Relaxed structures: SrAg2Si2

Biaxial strain was applied to SrAg2Si2 in the (001) plane. Positive strain is tensile. The atoms and the rest of the lattice relaxed, so that the only stress is the imposed one.

SrAg2Si2 (I4/mmm), relaxed in PBE+D3 (VASP):
{"group": "I4/mmm", "cell": {"a": 4.347, "c": 10.556}, "sites": [["Ag", "4d", 0, 0.5, 0.25], ["Si", "4e", 0, 0, 0.39], ["Sr", "2a", 0, 0, 0]]}

SrAg2Si2 (I4/mmm), +1% biaxial strain in the (001) plane, relaxed in PBE+D3 (VASP):
{"group": "I4/mmm", "cell": {"a": 4.39, "c": 10.472}, "sites": [["Ag", "4d", 0, 0.5, 0.25], ["Si", "4e", 0, 0, 0.3891], ["Sr", "2a", 0, 0, 0]]}

SrAg2Si2 (I4/mmm), +2% biaxial strain in the (001) plane, relaxed in PBE+D3 (VASP):
{"group": "I4/mmm", "cell": {"a": 4.434, "c": 10.383}, "sites": [["Ag", "4d", 0, 0.5, 0.25], ["Si", "4e", 0, 0, 0.3881], ["Sr", "2a", 0, 0, 0]]}

SrAg2Si2 (I4/mmm), +3% biaxial strain in the (001) plane, relaxed in PBEsol (our DFT code):
{"group": "I4/mmm", "cell": {"a": 4.47, "c": 10.11}, "sites": [["Ag", "4d", 0, 0.5, 0.25], ["Si", "4e", 0, 0, 0.3844], ["Sr", "2a", 0, 0, 0]]}

SrAg2Si2 (I4/mmm), +3% biaxial strain in the (001) plane, relaxed in PBE+D3 (VASP):
{"group": "I4/mmm", "cell": {"a": 4.477, "c": 10.295}, "sites": [["Ag", "4d", 0, 0.5, 0.25], ["Si", "4e", 0, 0, 0.3871], ["Sr", "2a", 0, 0, 0]]}

SrAg2Si2 (I4/mmm), +3% biaxial strain in the (001) plane, relaxed in r2SCAN (our DFT code):
{"group": "I4/mmm", "cell": {"a": 4.521, "c": 10.228}, "sites": [["Ag", "4d", 0, 0.5, 0.25], ["Si", "4e", 0, 0, 0.3863], ["Sr", "2a", 0, 0, 0]]}

SrAg2Si2 (I4/mmm), +3% biaxial strain in the (001) plane, other dimensions held, relaxed in PBEsol (our DFT code):
{"group": "I4/mmm", "cell": {"a": 4.47, "c": 10.37}, "sites": [["Ag", "4d", 0, 0.5, 0.25], ["Si", "4e", 0, 0, 0.3858], ["Sr", "2a", 0, 0, 0]]}

SrAg2Si2 (I4/mmm), +3% biaxial strain in the (001) plane, other dimensions held, relaxed in PBE+D3 (VASP):
{"group": "I4/mmm", "cell": {"a": 4.477, "c": 10.556}, "sites": [["Ag", "4d", 0, 0.5, 0.25], ["Si", "4e", 0, 0, 0.3888], ["Sr", "2a", 0, 0, 0]]}
